Crystal record: Ag2SnSTe2 (P3m1)

Ag2SnSTe2 was derived from In2GeSTe2 (P3m1; itself made from InTe by substitution) by replacing Ge by Sn, then replacing In by Ag.

Structure relaxed by PBEsol in a DFT program. Relaxed separately: the hybrid HSE06, the machine-learned potential PET-MAD-S 1.6 and r2SCAN.

Computing times, on virtual CPUs of a shared AMD EPYC server
Method | k-points | One run
PBEsol | 10×10×4 | 38 s on 1 CPU
r2SCAN | 10×10×4 | 28 s on 1 CPU
HSE06 | 8×8×3 | 58 s on 4 CPUs
PET-MAD-S 1.6 | n/a | 1.1 s on 1 CPU
One run is the wall time to compute the 6-atom cell from scratch, at fixed geometry with those k-points, plus any analysis of its bands, orbitals and charges, which differs between methods.

The formation energy's elemental references include the S8 molecule. HSE06 tends to make a metal's bands too wide and its moments too large, so a GGA is often nearer to measurement. The density of states is a broadened average over interpolated bands, and can be 20% or more from the value at the Fermi level itself.

data_Ag2SnSTe2
_symmetry_space_group_name_H-M 'P3m1'
_symmetry_Int_Tables_number 156
_cell_length_a 4.031
_cell_length_b 4.031
_cell_length_c 9.931
_cell_angle_alpha 90
_cell_angle_beta 90
_cell_angle_gamma 120
loop_
_atom_site_label
_atom_site_fract_x
_atom_site_fract_y
_atom_site_fract_z
S1 0.6667 0.3333 0.8207
Sn1 0 0 0.9758
Ag1 0.6667 0.3333 0.3408
Ag2 0.3333 0.6667 0.6815
Te1 0.3333 0.6667 0.1712
Te2 0 0 0.51

Formation energy (eV/atom): PBEsol gives −0.125, HSE06 gives −0.100, PET-MAD-S 1.6 gives −0.140, r2SCAN gives −0.134
Volume per atom (Å³): PBEsol gives 23.29, HSE06 gives 24.38, PET-MAD-S 1.6 gives 24.52, r2SCAN gives 24.35
Bulk modulus (GPa): PBEsol gives 70
Density of states at E_F (states/eV per atom): PBEsol gives 0.61, HSE06 gives 0.48, r2SCAN gives 0.60
Shear modulus (GPa): PBEsol gives 20
Debye temperature from elasticity (K): PBEsol gives 194

It has no band gap in PBEsol. It has none in HSE06 either.

At 0 K, PBEsol finds no imaginary vibration at the zone centre, though r2SCAN finds a vibration that is very soft or unstable.